Crystal record: Ti2NiPd3Si2Ge2 (C2)

Ti2NiPd3Si2Ge2 was derived from TiNi2Si2 (I4/mmm) by making a 1 + 1 superlattice of Si and Ge (001) planes (on the ordered crystal's own axes), then replacing 75% of the Ni by Pd in an ordered pattern.

How was it computed?
Structure relaxed by r2SCAN in the program VASP. Relaxed separately: PBEsol (VASP) and the machine-learned potential PET-OMat-S.

Computing times, on virtual CPUs of a shared AMD EPYC server
Method | k-points | One run
r2SCAN (VASP) | 7×6×7 | not given
r2SCAN (GPAW) | 7×6×7 | 15 min on 8 CPUs
PBEsol (VASP) | 7×6×7 | not given
MS-PBEl (VASP) | 7×6×7 | not given
PET-OMat-S | n/a | under 1 s on 1 CPU
One run is the wall time to compute the 10-atom cell from scratch, at fixed geometry with those k-points, plus any analysis of its bands, orbitals and charges, which differs between methods.

The properties listed below are for a state with no moment on Ni. The density of states is a broadened average over interpolated bands, and can be 20% or more from the value at the Fermi level itself.

Where are the atoms?
The crystal is monoclinic (C2). Its primitive cell in fractional coordinates:
a, b, c = 5.373, 5.363, 5.921 Å; α, β, γ = 91.9°, 63.01°, 94.2°
Ge 0.4054 0.0125 0.2127
Ge 0.8819 0.4875 0.2127
Si 0.1266 0.4883 0.7769
Si 0.5964 0.0117 0.7769
Ti 0.0183 0.0007 0.9784
Ti 0.5033 0.4993 0.9784
Pd 0.5121 0.75 0.4758
Pd 0.0093 0.25 0.4815
Pd 0.9686 0.75 0.5629
Ni 0.4781 0.25 0.5438

What is known of its stability?
At 0 K, PET-OMat-S finds no imaginary vibration in a supercell of 80 atoms. Its r2SCAN energy of mixing from TiNi2SiGe and TiPd2SiGe in the I4mm structure is +10 meV/atom.

What does the calculation predict?
Formation energy (eV/atom): r2SCAN gives −0.471, PBEsol gives −0.522, PET-OMat-S gives −0.459
Volume per atom (Å³): r2SCAN gives 15.16, PBEsol gives 14.88, PET-OMat-S gives 15.43
Bulk modulus (GPa): PET-OMat-S gives 139
Density of states within 0.4 eV of E_F (states/eV per atom): r2SCAN gives 0.58, PBEsol gives 0.63

It has no band gap in r2SCAN, and the states at the Fermi level are mainly Ti d and Pd d.